Relaxed structures: SnSi4Ge5

One point defect at a time was put into SnSi4Ge5: Si vacancy (site 2 of 4); Ge vacancy (site 2 of 5); Ge vacancy (site 3 of 5). The perfect cell has 30 atoms. Its lattice was held, and the atoms relaxed.

SnSi4Ge5 (Cm), relaxed in PBEsol (GPAW):
{"group": "Cm", "cell": {"a": 6.93, "b": 4.001, "c": 16.556, "beta": 98.02}, "sites": [["Ge", "2a", 0.0479, 0, 0.1439], ["Ge", "2a", 0.15, 0.5, 0.9499], ["Ge", "2a", 0.252, 0, 0.756], ["Ge", "2a", 0.3541, 0.5, 0.5622], ["Ge", "2a", 0.4455, 0, 0.3366], ["Si", "2a", 0.101, 0.5, 0.803], ["Si", "2a", 0.2031, 0, 0.609], ["Si", "2a", 0.397, 0, 0.191], ["Si", "2a", 0.499, 0.5, 0.9969], ["Sn", "2a", 0.3005, 0.5, 0.4015]]}

A neutral Si vacancy (site 2 of 4) in SnSi4Ge5 (Cm), 30-atom cell, relaxed in PBEsol (GPAW):
29
Lattice="0 6.9303 0 6.0018 -3.4652 0 -2.0006 -1.1551 -16.3943" pbc="T T T"
Ge 1.998 -1.188 -14.135
Ge 0.021 2.322 -14.131
Ge 3.971 2.325 -14.135
Si 4.01 -2.305 -13.322
Si 1.998 1.139 -13.33
Si -0.015 4.625 -13.33
Ge 4.013 -2.303 -10.902
Ge 2.001 1.144 -10.916
Ge -0.01 4.626 -10.916
Sn 1.997 3.463 -9.766
Sn 0.008 -0.004 -9.737
Sn 4.002 0.009 -9.737
Ge 0.017 -0.001 -7.062
Ge 4.009 0.015 -7.062
Ge 2.001 3.466 -7.082
Si 2.038 -1.17 -6.254
Si -0.014 2.302 -6.261
Si 4.007 2.35 -6.254
Ge 2.17 -1.248 -3.807
Ge -0.158 2.219 -3.822
Ge 4.005 2.503 -3.807
Si 2.004 1.159 -3.261
Si 0.005 4.621 -3.261
Ge 3.985 -2.32 -1.246
Ge 1.991 1.15 -0.861
Ge -0.009 4.614 -0.861
Si 5.947 -3.443 -0.183
Si 3.992 -0.059 -0.183
Si 2.034 3.485 -0.176

A neutral Ge vacancy (site 2 of 5) in SnSi4Ge5 (Cm), 30-atom cell, relaxed in PBEsol (GPAW):
29
Lattice="0 6.9303 0 6.0018 -3.4652 0 -2.0006 -1.1551 -16.3943" pbc="T T T"
Ge 2 -1.164 -14.151
Ge -0.008 2.315 -14.151
Ge 4.01 2.315 -14.136
Si 1.995 1.152 -13.352
Si 4.002 -2.302 -13.326
Si 0.007 4.616 -13.326
Ge 4.006 -2.322 -10.91
Ge 2.023 1.168 -10.933
Ge -0.008 4.63 -10.91
Sn 0.009 0.005 -9.704
Sn 4.002 0.014 -9.693
Sn 2.014 3.459 -9.693
Ge -0.236 -0.137 -7.028
Ge 4.008 0.288 -7.009
Ge 2.254 3.327 -7.009
Si 2.006 -1.149 -6.566
Si 0.008 2.312 -6.566
Si 3.986 2.301 -4.352
Ge 1.992 -1.159 -4.156
Ge -0.008 2.305 -4.156
Si 3.993 -2.383 -3.447
Si 2.047 1.182 -3.44
Si -0.067 4.649 -3.447
Ge 3.999 -2.341 -0.997
Ge 2.02 1.166 -0.993
Ge -0.028 4.634 -0.997
Si 0.008 0.005 -0.19
Si 3.999 -0.014 -0.198
Si 1.987 3.47 -0.198

A neutral Ge vacancy (site 3 of 5) in SnSi4Ge5 (Cm), 30-atom cell, relaxed in PBEsol (GPAW):
29
Lattice="0 6.9303 0 6.0018 -3.4652 0 -2.0006 -1.1551 -16.3943" pbc="T T T"
Ge 1.987 -1.163 -14.049
Ge 0.007 2.303 -14.048
Ge 3.999 2.32 -14.048
Si 3.997 -2.273 -13.228
Si 2.031 1.133 -13.228
Si -0.036 4.599 -13.223
Ge 3.989 -1.71 -10.807
Ge 2.514 0.845 -10.807
Ge -0.513 4.324 -10.797
Sn -0.006 0.005 -10.027
Sn 2.002 3.458 -10.027
Sn 4.007 0.003 -7.677
Ge 0.002 0.005 -7.357
Ge 2.006 3.464 -7.357
Si 1.945 -1.187 -6.589
Si 0.062 2.281 -6.581
Si 4.007 2.378 -6.581
Ge 2.008 -1.151 -4.144
Ge -0.006 2.319 -4.141
Ge 4.006 2.3 -4.141
Si 4.003 -2.311 -3.348
Si 2 1.157 -3.348
Si 0.005 4.623 -3.324
Ge 4.001 -2.311 -0.912
Ge 1.999 1.155 -0.912
Ge 0.001 4.621 -0.87
Si 0 0.017 -0.096
Si 3.985 -0.009 -0.098
Si 2.015 3.457 -0.096
